Mn4V2O9 (P-3c1)

The starting structure is that of Ca4Ta2O9 (P-3c1), with Ta replaced by V, and Ca replaced by Mn.

VASP relaxed the atoms and the lattice in PBE+U, with PBE PAW potentials (O, V_pv, Mn_pv), a 520 eV cutoff, Gaussian smearing of 0.05 eV, U = 3.25 eV on V d, U = 3.9 eV on Mn d and 5×5×2 k-points along the computed cell's own vectors. r2SCAN was run once at that geometry, with no U, from the same starting spins. The spins are collinear and spin–orbit coupling is left out, so no moment has an orbital part. An atom's moment is the part within a sphere round it, so the atoms' moments needn't add up to the cell's. In a test, such moments on V to Ni lay typically 0.2 to 0.4 μB from measured ordered moments. In a test, a search of spin orders like the one below ended with antiparallel spins for three in four known antiferromagnets, and with parallel ones for seven in eight ferromagnets.

Computing times, on virtual CPUs of a shared Intel Xeon server
Method | k-points | Work | Runs | Total CPU time
PBE+U (VASP) | 5×5×2 | 1 cell of 30 atoms, relaxed | 9 | 4.9 h
r2SCAN (VASP) | 5×5×2 | 1 cell of 30 atoms, fixed geometry | 1 | 92 min
A total includes any relaxation, mostly from another method's geometry, and further runs for band edges, spin states, other properties or references, whose cells and meshes can differ.

The PBE+U formation energy is against the pure elements, each relaxed by the same method but with no U on V or Mn. It includes the fitted corrections of Wang et al. (2021) that the Materials Project uses: −0.687 eV for each O, −1.700 eV for each V and −1.668 eV for each Mn. In a test on known compounds, such values lay typically 0.05 eV per atom from measured enthalpies, and over 0.18 in one case of ten. It doesn't show whether the crystal is stable against other compounds.

The crystal is trigonal (P-3c1). Its 30-atom cell in extended XYZ format, in Å:
30
Lattice="5.2562 0 0 -2.6281 4.552 0 0 0 14.0408" pbc="T T T"
O -1.911 3.31 10.531
O -1.707 3.207 5.786
O -1.003 4.426 12.807
O -0.704 1.471 12.807
O -0.717 1.242 3.51
O 0.717 1.242 10.531
O 0.704 1.471 5.786
O 1.003 4.426 5.786
O 0.922 1.345 1.234
O 1.434 0 3.51
O 1.707 3.207 12.807
O 1.626 0.126 8.254
O 1.924 3.081 8.254
O 1.911 3.31 3.51
O 3.332 3.081 1.234
O 3.631 0.126 1.234
O 3.822 0 10.531
O 4.335 1.345 8.254
V 0 0 2.045
V 0 0 4.975
V 0 0 9.065
V 0 0 11.996
Mn 0 3.035 0.287
Mn 0 3.035 4.272
Mn 0 3.035 11.293
Mn 0 3.035 7.307
Mn 2.628 1.517 2.748
Mn 2.628 1.517 9.768
Mn 2.628 1.517 6.734
Mn 2.628 1.517 13.754

Spin moments in μB, in the same order of atoms:
PBE+U: 0.00 0.00 0.00 0.00 0.00 0.00 0.00 0.00 0.00 0.00 0.00 0.00 0.00 0.00 0.00 0.00 0.00 0.00 −0.03 0.03 −0.03 0.03 −4.56 4.53 4.53 −4.56 −4.53 −4.53 4.56 4.56
r2SCAN: 0.00 0.00 0.00 0.00 0.00 0.00 0.00 0.00 0.00 0.00 0.00 0.00 0.00 0.00 0.00 0.00 0.00 0.00 −0.05 0.05 −0.05 0.05 −4.42 4.36 4.36 −4.42 −4.36 −4.36 4.42 4.42

Property | Method and value
Net spin moment of the 30-atom cell | PBE+U gives 0.00 μB, r2SCAN gives 0.00 μB
Formation energy | PBE+U gives −2.200 eV/atom
Volume | PBE+U gives 11.20 Å³ per atom

In PBE+U the state given has antiparallel spins that cancel, and a gap at the computed k-points. Its spins started with sizes of 3 μB on V and 5 μB on Mn. The crystal was first relaxed from a start with parallel spins, and two other patterns of signs were then tried at that geometry. The lower lay 8 meV per atom of Mn or V below the first state, so it was relaxed in its turn and is the one given. The first had parallel spins, with a net moment of 40.00 μB for this cell. So small a difference leaves the true order open. The relaxation kept the symmetry of the atoms and their starting spins. Any distortions of under 0.02 Å were then averaged out.